Relaxed structures: Cd2Zn2S3Te

In Cd2Zn2S3Te, every Zn atom was replaced by Mg or Pb. Each began in the structure of Cd2Zn2S3Te, and the atoms and the lattice relaxed within its symmetry.

Cd2Zn2S3Te (R3m), relaxed in optB88-vdW (CP2K):
{"group": "R3m", "cell": {"a": 4.127, "c": 41.393}, "sites": [["Cd", "3a", 0, 0, 0.7615], ["Cd", "3a", 0, 0, 0.9911], ["S", "3a", 0, 0, 0.3017], ["S", "3a", 0, 0, 0.5625], ["S", "3a", 0, 0, 0.823], ["Te", "3a", 0, 0, 0.06], ["Zn", "3a", 0, 0, 0.2446], ["Zn", "3a", 0, 0, 0.5056]]}

Cd2Mg2S3Te (R3m), relaxed in PBEsol (our DFT code):
{"group": "R3m", "cell": {"a": 4.176, "c": 40.926}, "sites": [["Cd", "3a", 0, 0, 0.0075], ["Cd", "3a", 0, 0, 0.2413], ["Mg", "3a", 0, 0, 0.4971], ["Mg", "3a", 0, 0, 0.7536], ["S", "3a", 0, 0, 0.1801], ["S", "3a", 0, 0, 0.4372], ["S", "3a", 0, 0, 0.6939], ["Te", "3a", 0, 0, 0.9392]]}

Cd2Pb2S3Te (R3m), unstable to distortion according to a learned potential, relaxed in PBEsol (our DFT code):
{"group": "R3m", "cell": {"a": 4.355, "c": 46.402}, "sites": [["Cd", "3a", 0, 0, 0.0002], ["Cd", "3a", 0, 0, 0.249], ["Pb", "3a", 0, 0, 0.5019], ["Pb", "3a", 0, 0, 0.7453], ["S", "3a", 0, 0, 0.1944], ["S", "3a", 0, 0, 0.4387], ["S", "3a", 0, 0, 0.6814], ["Te", "3a", 0, 0, 0.9392]]}

Cd2Pb2S3Te (R3m), unstable to distortion according to a learned potential, relaxed in optB88-vdW (CP2K):
{"group": "R3m", "cell": {"a": 4.462, "c": 47.198}, "sites": [["Cd", "3a", 0, 0, 0.7513], ["Cd", "3a", 0, 0, 0.9995], ["Pb", "3a", 0, 0, 0.2543], ["Pb", "3a", 0, 0, 0.4982], ["S", "3a", 0, 0, 0.3181], ["S", "3a", 0, 0, 0.5614], ["S", "3a", 0, 0, 0.8063], ["Te", "3a", 0, 0, 0.0609]]}
